Relaxed structures: GeSiCSn

In GeSiCSn at 5 GPa, every Si atom was replaced by V or Pb. Each began in the structure of GeSiCSn, and the atoms and the lattice relaxed at 5 GPa within its symmetry.

GeSiCSn (Cc), at 5 GPa, relaxed in r2SCAN (our DFT code):
{"group": "Cc", "cell": {"a": 7.4, "b": 7.402, "c": 6.089, "beta": 124.79}, "sites": [["C", "4a", 0.0186, 0.0981, 0.2508], ["Ge", "4a", 0.4766, 0.1432, 0.249], ["Si", "4a", 0.0958, 0.0905, 0.0018], ["Sn", "4a", 0.1589, 0.3463, 0.4983]]}

GeSiCSn (Cc), at 5 GPa, relaxed in r2SCAN+SOC (our DFT code):
{"group": "Cc", "cell": {"a": 7.399, "b": 7.401, "c": 6.088, "beta": 124.79}, "sites": [["C", "4a", 0.0186, 0.0981, 0.2508], ["Ge", "4a", 0.4767, 0.1431, 0.249], ["Si", "4a", 0.0958, 0.0905, 0.0018], ["Sn", "4a", 0.1589, 0.3463, 0.4984]]}

GeSiCSn (Cc), at 5 GPa, relaxed in B3PW91 (VASP):
{"group": "Cc", "cell": {"a": 7.404, "b": 7.402, "c": 6.085, "beta": 124.79}, "sites": [["C", "4a", 0.4817, 0.0986, 0.7493], ["Ge", "4a", 0.0234, 0.1429, 0.751], ["Si", "4a", 0.4045, 0.0901, 0.9983], ["Sn", "4a", 0.3404, 0.3459, 0.5014]]}

GeVCSn (Cc), at 5 GPa, relaxed in r2SCAN (our DFT code):
{"group": "Cc", "cell": {"a": 6.012, "b": 7.901, "c": 5.789, "beta": 118.24}, "sites": [["C", "4a", 0.0726, 0.296, 0.838], ["Ge", "4a", 0.3655, 0.0134, 0.6954], ["Sn", "4a", 0.3794, 0.378, 0.4917], ["V", "4a", 0.4325, 0.2644, 0.975]]}

GeVCSn (Cc), at 5 GPa, relaxed in PBEsol (our DFT code):
{"group": "Cc", "cell": {"a": 5.978, "b": 7.849, "c": 5.628, "beta": 117.68}, "sites": [["C", "4a", 0.0828, 0.3061, 0.8509], ["Ge", "4a", 0.3563, 0.0189, 0.6829], ["Sn", "4a", 0.3711, 0.3786, 0.4806], ["V", "4a", 0.4397, 0.2676, 0.9856]]}

GePbCSn (Cc), at 5 GPa, relaxed in r2SCAN (our DFT code):
{"group": "Cc", "cell": {"a": 7.971, "b": 7.971, "c": 6.707, "beta": 125.65}, "sites": [["C", "4a", 0.0063, 0.1158, 0.2502], ["Ge", "4a", 0.4929, 0.1312, 0.2498], ["Pb", "4a", 0.1533, 0.3483, 0.4988], ["Sn", "4a", 0.0975, 0.0951, 0.0012]]}

GePbCSn (Cc), at 5 GPa, relaxed in PBEsol (our DFT code):
{"group": "Cc", "cell": {"a": 7.951, "b": 7.952, "c": 6.67, "beta": 125.85}, "sites": [["C", "4a", 0.006, 0.1164, 0.2504], ["Ge", "4a", 0.4932, 0.1317, 0.2497], ["Pb", "4a", 0.154, 0.3479, 0.4983], ["Sn", "4a", 0.0968, 0.0939, 0.0016]]}

GePbCSn (Cc), at 5 GPa, relaxed in r2SCAN+SOC (our DFT code):
{"group": "Cc", "cell": {"a": 7.958, "b": 7.957, "c": 6.7, "beta": 125.61}, "sites": [["C", "4a", 0.006, 0.1159, 0.2501], ["Ge", "4a", 0.4933, 0.1304, 0.2499], ["Pb", "4a", 0.1532, 0.3481, 0.499], ["Sn", "4a", 0.0975, 0.0954, 0.001]]}

GePbCSn (Cc), at 5 GPa, relaxed in B3PW91 (VASP):
{"group": "Cc", "cell": {"a": 7.969, "b": 7.971, "c": 6.702, "beta": 125.72}, "sites": [["C", "4a", 0.0061, 0.1165, 0.2504], ["Ge", "4a", 0.4934, 0.1312, 0.2498], ["Pb", "4a", 0.1534, 0.3482, 0.4986], ["Sn", "4a", 0.0971, 0.0946, 0.0012]]}
